Relaxed structures: K2LaYO4

Shear strain was applied to K2LaYO4 between [010] and [001]. The strain is the decrease of the right angle between them, in hundredths of a radian. Indices refer to the conventional cell of the ordered crystal (P2/m). On the hexagonal axes of the simpler crystal in which Y and La aren't told apart, [010] is of the type <11-20>. Only the atoms relaxed in the strained cells.

K2LaYO4 (P2/m), relaxed in vdW-DF3-opt2 (Quantum ESPRESSO):
{"group": "P2/m", "cell": {"a": 6.208, "b": 3.575, "c": 6.507, "beta": 108.52}, "sites": [["K", "1a", 0, 0, 0], ["K", "1e", 0.5, 0.5, 0], ["La", "1f", 0, 0.5, 0.5], ["O", "2m", 0.2455, 0, 0.6925], ["O", "2n", 0.2817, 0.5, 0.31], ["Y", "1g", 0.5, 0, 0.5]]}

K2LaYO4 (P2/m), relaxed in r2SCAN+D3(BJ) (our DFT code):
{"group": "P2/m", "cell": {"a": 6.203, "b": 3.57, "c": 6.502, "beta": 108.53}, "sites": [["K", "1a", 0, 0, 0], ["K", "1e", 0.5, 0.5, 0], ["La", "1f", 0, 0.5, 0.5], ["O", "2m", 0.2457, 0, 0.6921], ["O", "2n", 0.2819, 0.5, 0.3103], ["Y", "1g", 0.5, 0, 0.5]]}

K2LaYO4 (P2/m), +1.12% shear strain between [010] and [001], relaxed in r2SCAN (our DFT code):
{"group": "P-1", "cell": {"a": 3.583, "b": 6.224, "c": 6.546, "alpha": 71.53, "beta": 89.36, "gamma": 89.8}, "sites": [["K", "1a", 0, 0, 0], ["K", "1e", 0.5, 0.5, 0], ["La", "1f", 0.5, 0, 0.5], ["O", "2i", 0.0024, 0.2452, 0.3093], ["O", "2i", 0.4977, 0.2823, 0.6885], ["Y", "1g", 0, 0.5, 0.5]]}

K2LaYO4 (P2/m), +1.12% shear strain between [010] and [001], relaxed in PBEsol (our DFT code):
{"group": "P-1", "cell": {"a": 3.56, "b": 6.183, "c": 6.498, "alpha": 71.51, "beta": 89.36, "gamma": 89.8}, "sites": [["K", "1a", 0, 0, 0], ["K", "1e", 0.5, 0.5, 0], ["La", "1f", 0.5, 0, 0.5], ["O", "2i", 0.0024, 0.2447, 0.3096], ["O", "2i", 0.4976, 0.2819, 0.6884], ["Y", "1g", 0, 0.5, 0.5]]}

K2LaYO4 (P2/m), +1.12% shear strain between [010] and [001], relaxed in vdW-DF3-opt2 (Quantum ESPRESSO):
{"group": "P-1", "cell": {"a": 3.575, "b": 6.208, "c": 6.507, "alpha": 71.48, "beta": 89.36, "gamma": 89.8}, "sites": [["K", "1a", 0, 0, 0], ["K", "1e", 0.5, 0.5, 0], ["La", "1f", 0.5, 0, 0.5], ["O", "2i", 0.0023, 0.2455, 0.3075], ["O", "2i", 0.4977, 0.2817, 0.69], ["Y", "1g", 0, 0.5, 0.5]]}

K2LaYO4 (P2/m), +1.12% shear strain between [010] and [001], relaxed in r2SCAN+D3(BJ) (our DFT code):
{"group": "P-1", "cell": {"a": 3.57, "b": 6.203, "c": 6.502, "alpha": 71.47, "beta": 89.36, "gamma": 89.8}, "sites": [["K", "1a", 0, 0, 0], ["K", "1e", 0.5, 0.5, 0], ["La", "1f", 0.5, 0, 0.5], ["O", "2i", 0.0024, 0.2457, 0.308], ["O", "2i", 0.4977, 0.282, 0.6897], ["Y", "1g", 0, 0.5, 0.5]]}

K2LaYO4 (P2/m), +2.25% shear strain between [010] and [001], relaxed in r2SCAN (our DFT code):
{"group": "P-1", "cell": {"a": 3.583, "b": 6.224, "c": 6.546, "alpha": 71.53, "beta": 88.71, "gamma": 89.59}, "sites": [["K", "1a", 0, 0, 0], ["K", "1e", 0.5, 0.5, 0], ["La", "1f", 0.5, 0, 0.5], ["O", "2i", 0.0049, 0.2451, 0.3094], ["O", "2i", 0.4953, 0.2823, 0.6885], ["Y", "1g", 0, 0.5, 0.5]]}

K2LaYO4 (P2/m), +2.25% shear strain between [010] and [001], relaxed in PBEsol (our DFT code):
{"group": "P-1", "cell": {"a": 3.56, "b": 6.183, "c": 6.498, "alpha": 71.51, "beta": 88.71, "gamma": 89.59}, "sites": [["K", "1a", 0, 0, 0], ["K", "1e", 0.5, 0.5, 0], ["La", "1f", 0.5, 0, 0.5], ["O", "2i", 0.0049, 0.2446, 0.3096], ["O", "2i", 0.4953, 0.282, 0.6884], ["Y", "1g", 0, 0.5, 0.5]]}

K2LaYO4 (P2/m), +2.25% shear strain between [010] and [001], relaxed in vdW-DF3-opt2 (Quantum ESPRESSO):
{"group": "P-1", "cell": {"a": 3.575, "b": 6.208, "c": 6.507, "alpha": 71.47, "beta": 88.71, "gamma": 89.59}, "sites": [["K", "1a", 0, 0, 0], ["K", "1e", 0.5, 0.5, 0], ["La", "1f", 0.5, 0, 0.5], ["O", "2i", 0.0047, 0.2454, 0.3076], ["O", "2i", 0.4954, 0.2818, 0.69], ["Y", "1g", 0, 0.5, 0.5]]}

K2LaYO4 (P2/m), +2.25% shear strain between [010] and [001], relaxed in r2SCAN+D3(BJ) (our DFT code):
{"group": "P-1", "cell": {"a": 3.57, "b": 6.203, "c": 6.502, "alpha": 71.47, "beta": 88.71, "gamma": 89.59}, "sites": [["K", "1a", 0, 0, 0], ["K", "1e", 0.5, 0.5, 0], ["La", "1f", 0.5, 0, 0.5], ["O", "2i", 0.0047, 0.2456, 0.308], ["O", "2i", 0.4954, 0.282, 0.6897], ["Y", "1g", 0, 0.5, 0.5]]}

K2LaYO4 (P2/m), +3.38% shear strain between [010] and [001], relaxed in r2SCAN (our DFT code):
{"group": "P-1", "cell": {"a": 3.583, "b": 6.224, "c": 6.546, "alpha": 71.53, "beta": 88.06, "gamma": 89.39}, "sites": [["K", "1a", 0, 0, 0], ["K", "1e", 0.5, 0.5, 0], ["La", "1f", 0.5, 0, 0.5], ["O", "2i", 0.0073, 0.245, 0.3094], ["O", "2i", 0.4929, 0.2824, 0.6885], ["Y", "1g", 0, 0.5, 0.5]]}

K2LaYO4 (P2/m), +3.38% shear strain between [010] and [001], relaxed in PBEsol (our DFT code):
{"group": "P-1", "cell": {"a": 3.56, "b": 6.183, "c": 6.499, "alpha": 71.51, "beta": 88.06, "gamma": 89.39}, "sites": [["K", "1a", 0, 0, 0], ["K", "1e", 0.5, 0.5, 0], ["La", "1f", 0.5, 0, 0.5], ["O", "2i", 0.0073, 0.2445, 0.3097], ["O", "2i", 0.4929, 0.2821, 0.6884], ["Y", "1g", 0, 0.5, 0.5]]}

K2LaYO4 (P2/m), +3.38% shear strain between [010] and [001], relaxed in vdW-DF3-opt2 (Quantum ESPRESSO):
{"group": "P-1", "cell": {"a": 3.576, "b": 6.208, "c": 6.507, "alpha": 71.47, "beta": 88.06, "gamma": 89.39}, "sites": [["K", "1a", 0, 0, 0], ["K", "1e", 0.5, 0.5, 0], ["La", "1f", 0.5, 0, 0.5], ["O", "2i", 0.007, 0.2453, 0.3076], ["O", "2i", 0.4931, 0.2819, 0.69], ["Y", "1g", 0, 0.5, 0.5]]}

K2LaYO4 (P2/m), +3.38% shear strain between [010] and [001], relaxed in r2SCAN+D3(BJ) (our DFT code):
{"group": "P-1", "cell": {"a": 3.57, "b": 6.203, "c": 6.503, "alpha": 71.47, "beta": 88.06, "gamma": 89.39}, "sites": [["K", "1a", 0, 0, 0], ["K", "1e", 0.5, 0.5, 0], ["La", "1f", 0.5, 0, 0.5], ["O", "2i", 0.0071, 0.2455, 0.3081], ["O", "2i", 0.4931, 0.2821, 0.6897], ["Y", "1g", 0, 0.5, 0.5]]}
